Crystal record: Li2CdSiS2Se2 (C2)

Li2CdSiS2Se2 was derived from Cu2CdSiS2Se2 (C2) by replacing Cu by Li.

Method
The geometry is from HSE06 (our DFT code, 420 eV cutoff) under symmetry constraints. Single-point runs followed with mTASK (VASP). Values from r2SCAN (our DFT code) and the machine-learned potential PET-MAD-S 1.6 follow a separate relaxation.

Computing times, on virtual CPUs of a shared AMD EPYC server
Method | k-points | One run
HSE06 (our DFT code) | 5×5×5 | 2.3 min on 2 CPUs
r2SCAN (our DFT code) | 5×5×5 | 98 s on 1 CPU
mTASK (VASP) | 5×5×5 | not given
mBJ (VASP) | 5×5×5 | not given
DD-PBE0 (our DFT code) | 3×3×3 | 54 s on 1 CPU
PET-MAD-S 1.6 | n/a | under 1 s on 1 CPU
One run is the wall time to compute the 8-atom cell from scratch, at fixed geometry with those k-points, plus any analysis of its bands, orbitals and charges, which differs between methods. One run of DD-PBE0 (our DFT code) leaves out the run for its permittivity.

The formation energy's elemental references include the S8 molecule. mTASK is a more strongly nonlocal form of the meta-GGA TASK, made for the gaps of low-dimensional materials.

Structure
The crystal is monoclinic (C2). Its primitive cell in POSCAR format:
Li2CdSiS2Se2
1.0
6.2422 -2.8081 0.15
6.2422 2.8081 0.15
-2.5474 0 4.9912
Si S Li Se Cd
1 2 2 2 1
Direct
0.9844 0.0156 0.5
0.8927 0.3402 0.3963
0.6598 0.1073 0.6037
0.2525 0.2469 0.2751
0.7531 0.7475 0.7249
0.3396 0.9135 0.8425
0.0865 0.6604 0.1575
0.5017 0.4983 0

Li has 2 S at 2.41 to 2.42 and 2 Se at 2.52 to 2.53 Å; Cd has 2 S at 2.57 and 2 Se at 2.67 Å; Si has 2 S at 2.13 and 2 Se at 2.28 Å.

Stability
At 0 K, PBEsol in our DFT code finds no imaginary vibration at the zone centre.

Properties
Property | HSE06 | r2SCAN | PET-MAD-S 1.6 | mTASK
Band gap (eV) | 3.19 | 2.62 | n/a | 3.95
Formation energy (eV/atom) | −1.020 | −1.056 | −1.061 | n/a
Volume per atom (Å³) | 22.14 | 22.11 | 22.08 | n/a
Bulk modulus (GPa) | 42 | 42 | 41 | n/a
Harmonic-mean electron mass (m_e) | 0.238 | 0.242 | n/a | 0.299
Harmonic-mean hole mass (m_e) | 1.28 | 1.35 | n/a | 1.59

In HSE06 the gap is indirect.